Relaxed structures: Co3Ni

The amount of Fe in Co3Ni was varied, by putting it in place of one Co atom (next to 9 Co and 3 Ni) in cells of 36, 16 and 8 atoms. In each cell the atoms and the lattice relaxed.

Co3Ni (P-6m2), spin-polarized, relaxed in rMS-RPBEl (VASP):
{"group": "P-6m2", "cell": {"a": 2.464, "c": 8.069}, "sites": [["Co", "1b", 0, 0, 0.5], ["Co", "2h", "1/3", "2/3", 0.2513], ["Ni", "1a", 0, 0, 0]]}

Fe substituting for Co (next to 9 Co and 3 Ni) in Co3Ni (P-6m2), 3.7% Fe, spin-polarized, relaxed in PBEsol (VASP):
{"group": "P3m1", "cell": {"a": 7.364, "c": 7.96}, "sites": [["Co", "1a", 0, 0, 0.7488], ["Co", "1b", "1/3", "2/3", 0.2517], ["Co", "1b", "1/3", "2/3", 0.7483], ["Co", "1c", "2/3", "1/3", 0.251], ["Co", "1c", "2/3", "1/3", 0.7482], ["Co", "3d", 0.2219, 0.4438, 0.5], ["Co", "3d", 0.2228, 0.1114, 0.502], ["Co", "3d", 0.5556, 0.1113, 0.4999], ["Co", "6e", 0, 0.3345, 0.2513], ["Co", "6e", 0.0004, 0.3339, 0.7486], ["Fe", "1a", 0, 0, 0.2497], ["Ni", "3d", 0.2222, 0.4444, 0.0002], ["Ni", "3d", 0.2233, 0.1116, 0.9993], ["Ni", "3d", 0.5556, 0.1112, 0.9996]]}

Fe substituting for Co (next to 9 Co and 3 Ni) in Co3Ni (P-6m2), 8.33% Fe, spin-polarized, relaxed in PBEsol (VASP):
{"group": "P3m1", "cell": {"a": 4.904, "c": 7.966}, "sites": [["Co", "1a", 0, 0, 0.7482], ["Co", "1b", "1/3", "2/3", 0.4992], ["Co", "3d", 0.0004, 0.5002, 0.2513], ["Co", "3d", 0.0011, 0.5006, 0.7485], ["Co", "3d", 0.3346, 0.1673, 0.5019], ["Fe", "1a", 0, 0, 0.25], ["Ni", "1b", "1/3", "2/3", 0.0005], ["Ni", "3d", 0.3346, 0.1673, 0.999]]}

Fe substituting for Co (next to 9 Co and 3 Ni) in Co3Ni (P-6m2), 16.7% Fe, spin-polarized, relaxed in PBEsol (VASP):
8
Lattice="2.4551 0 0 -1.2276 2.1262 0 0 0 15.9963" pbc="T T T"
Fe 0 1.417 1.989
Co 0 0 4.06
Co 0 1.417 6.012
Ni 0 0 8.012
Co 0 1.417 10.011
Co 0 0 11.986
Co 0 1.417 13.956
Ni 0 0 15.958

Fe substituting for Co (next to 9 Co and 3 Ni) in Co3Ni (P-6m2), 16.7% Fe, spin-polarized, relaxed in rMS-RPBEl (VASP):
8
Lattice="2.4713 0 0 -1.2356 2.1402 0 0 0 16.2489" pbc="T T T"
Fe 0 1.427 2.01
Co 0 0 4.148
Co 0 1.427 6.112
Ni 0 0 8.142
Co 0 1.427 10.173
Co 0 0 12.175
Co 0 1.427 14.168
Ni 0 0 16.193
